Relaxed structures: GdOF

One point defect at a time was put into GdOF: F vacancy; Gd interstitial. The perfect cell has 24 atoms. Its lattice was held, and the atoms relaxed.

A neutral Gd interstitial in GdOF (R-3m), 24-atom cell, spin-polarized, relaxed in PBEsol (VASP):
{"group": "R-3m", "cell": {"a": 7.673, "c": 19.167}, "sites": [["F", "6c", 0, 0, 0.1282], ["F", "18h", 0.0022, 0.5011, 0.8693], ["Gd", "3a", 0, 0, 0], ["Gd", "6c", 0, 0, 0.2592], ["Gd", "18h", 0.0189, 0.5094, 0.2535], ["O", "6c", 0, 0, 0.3771], ["O", "18h", 0.0014, 0.5007, 0.6216]]}
